Relaxed structures: SrMg4Pd2

One point defect at a time was put into SrMg4Pd2: Mg vacancy; Pd vacancy; Mg-on-Pd antisite. The perfect cell has 28 atoms. Its lattice was held, and the atoms relaxed.

SrMg4Pd2 (P42/mnm), relaxed in r2SCAN:
{"group": "P4_2/mnm", "cell": {"a": 8.418, "c": 4.333}, "sites": [["Mg", "8i", 0.0883, 0.3368, 0.5], ["Pd", "4f", 0.2245, 0.7755, 0.5], ["Sr", "2a", 0, 0, 0]]}

SrMg4Pd2 (P42/mnm), relaxed in PBEsol:
{"group": "P4_2/mnm", "cell": {"a": 8.374, "c": 4.302}, "sites": [["Mg", "8i", 0.0874, 0.335, 0.5], ["Pd", "4f", 0.2236, 0.7764, 0.5], ["Sr", "2a", 0, 0, 0]]}

A neutral Mg vacancy in SrMg4Pd2 (P42/mnm), 28-atom cell, relaxed in r2SCAN:
27
Lattice="0 0 8.6669 8.418 0 4.3334 0 8.418 4.3334" pbc="T T T"
Mg 0.802 2.914 2.048
Mg 2.821 0.728 2.231
Mg 4.937 1.388 4.333
Pd 2.286 2.384 4.333
Mg 1.349 4.97 4.333
Sr 0.003 8.415 4.333
Mg 2.821 0.728 6.436
Pd 6.57 1.893 6.471
Sr 4.195 4.198 6.522
Pd 1.877 6.563 6.457
Mg 0.802 2.914 6.619
Sr 8.412 0.018 8.667
Mg 5.018 1.327 8.667
Pd 2.427 2.125 8.667
Mg 7.094 3.453 8.667
Pd 6.062 6.038 8.667
Mg 3.363 6.912 8.667
Sr 4.195 4.198 10.812
Mg 5.563 7.658 10.79
Pd 6.57 1.893 10.863
Mg 7.699 5.609 10.896
Pd 1.877 6.563 10.877
Mg 7.008 3.524 13
Pd 6.023 6.135 13
Mg 3.419 7.096 13
Mg 7.699 5.609 15.105
Mg 5.563 7.658 15.21

A neutral Mg vacancy in SrMg4Pd2 (P42/mnm), 28-atom cell, relaxed in PBEsol:
27
Lattice="0 0 8.6042 8.3744 0 4.3021 0 8.3744 4.3021" pbc="T T T"
Mg 0.807 2.909 2.015
Mg 2.782 0.712 2.222
Mg 4.9 1.4 4.302
Pd 2.276 2.384 4.302
Mg 1.353 4.945 4.302
Mg 2.782 0.712 6.382
Pd 6.556 1.874 6.419
Pd 1.849 6.527 6.413
Sr 4.178 4.169 6.473
Mg 0.807 2.909 6.589
Sr 0.007 0.002 8.604
Sr 8.366 0.026 8.604
Mg 5.002 1.326 8.604
Pd 2.441 2.128 8.604
Mg 7.057 3.433 8.604
Pd 6.029 5.99 8.604
Mg 3.334 6.813 8.604
Sr 4.178 4.169 10.736
Mg 5.546 7.627 10.701
Pd 6.556 1.874 10.789
Mg 7.662 5.597 10.826
Pd 1.849 6.527 10.795
Mg 6.952 3.517 12.906
Pd 5.977 6.106 12.906
Mg 3.403 7.051 12.906
Mg 7.662 5.597 14.986
Mg 5.546 7.627 15.112

A neutral Pd vacancy in SrMg4Pd2 (P42/mnm), 28-atom cell, relaxed in r2SCAN:
{"group": "Imm2", "cell": {"a": 8.667, "b": 11.905, "c": 11.905}, "sites": [["Mg", "4d", 0, 0.2095, 0.6217], ["Mg", "4d", 0, 0.2253, 0.3754], ["Mg", "4d", 0, 0.2885, 0.1251], ["Mg", "4d", 0, 0.2887, 0.8755], ["Mg", "8e", 0.2481, 0.3736, 0.7119], ["Mg", "8e", 0.2482, 0.1242, 0.7871], ["Pd", "2a", 0, 0, 0.7223], ["Pd", "2b", 0, 0.5, 0.2273], ["Pd", "2b", 0, 0.5, 0.776], ["Pd", "8e", 0.2485, 0.2251, 0], ["Sr", "2a", 0, 0, 0.9969], ["Sr", "2b", 0, 0.5, 0.5036], ["Sr", "4c", 0.2449, 0.5, 0.0031]]}

A neutral Pd vacancy in SrMg4Pd2 (P42/mnm), 28-atom cell, relaxed in PBEsol:
{"group": "Imm2", "cell": {"a": 8.604, "b": 11.843, "c": 11.843}, "sites": [["Mg", "4d", 0, 0.2089, 0.6215], ["Mg", "4d", 0, 0.222, 0.3756], ["Mg", "4d", 0, 0.2894, 0.1248], ["Mg", "4d", 0, 0.2902, 0.8761], ["Mg", "8e", 0.2485, 0.1239, 0.7885], ["Mg", "8e", 0.249, 0.3746, 0.7109], ["Pd", "2a", 0, 0, 0.7216], ["Pd", "2b", 0, 0.5, 0.2257], ["Pd", "2b", 0, 0.5, 0.7766], ["Pd", "8e", 0.2485, 0.224, 0], ["Sr", "2a", 0, 0, 0.9958], ["Sr", "2b", 0, 0.5, 0.5031], ["Sr", "4c", 0.2449, 0.5, 0.0038]]}

A neutral Mg-on-Pd antisite in SrMg4Pd2 (P42/mnm), 28-atom cell, relaxed in r2SCAN:
{"group": "Imm2", "cell": {"a": 8.667, "b": 11.905, "c": 11.905}, "sites": [["Mg", "2a", 0, 0, 0.2824], ["Mg", "4d", 0, 0.2029, 0.6194], ["Mg", "4d", 0, 0.2289, 0.3766], ["Mg", "4d", 0, 0.2813, 0.127], ["Mg", "4d", 0, 0.2837, 0.8766], ["Mg", "8e", 0.2319, 0.3705, 0.7086], ["Mg", "8e", 0.2488, 0.1239, 0.7862], ["Pd", "2a", 0, 0, 0.7255], ["Pd", "2b", 0, 0.5, 0.2277], ["Pd", "2b", 0, 0.5, 0.7834], ["Pd", "8e", 0.2491, 0.2243, 0.9993], ["Sr", "2a", 0, 0, 0.9933], ["Sr", "2b", 0, 0.5, 0.4998], ["Sr", "4c", 0.2376, 0.5, 0.0063]]}

A neutral Mg-on-Pd antisite in SrMg4Pd2 (P42/mnm), 28-atom cell, relaxed in PBEsol:
{"group": "Imm2", "cell": {"a": 8.604, "b": 11.843, "c": 11.843}, "sites": [["Mg", "2a", 0, 0, 0.2843], ["Mg", "4d", 0, 0.2019, 0.6182], ["Mg", "4d", 0, 0.2292, 0.3762], ["Mg", "4d", 0, 0.283, 0.1266], ["Mg", "4d", 0, 0.2854, 0.8773], ["Mg", "8e", 0.2316, 0.371, 0.7074], ["Mg", "8e", 0.248, 0.1234, 0.7874], ["Pd", "2a", 0, 0, 0.7242], ["Pd", "2b", 0, 0.5, 0.2268], ["Pd", "2b", 0, 0.5, 0.785], ["Pd", "8e", 0.2489, 0.2232, 0.9993], ["Sr", "2a", 0, 0, 0.9936], ["Sr", "2b", 0, 0.5, 0.4994], ["Sr", "4c", 0.2373, 0.5, 0.0069]]}
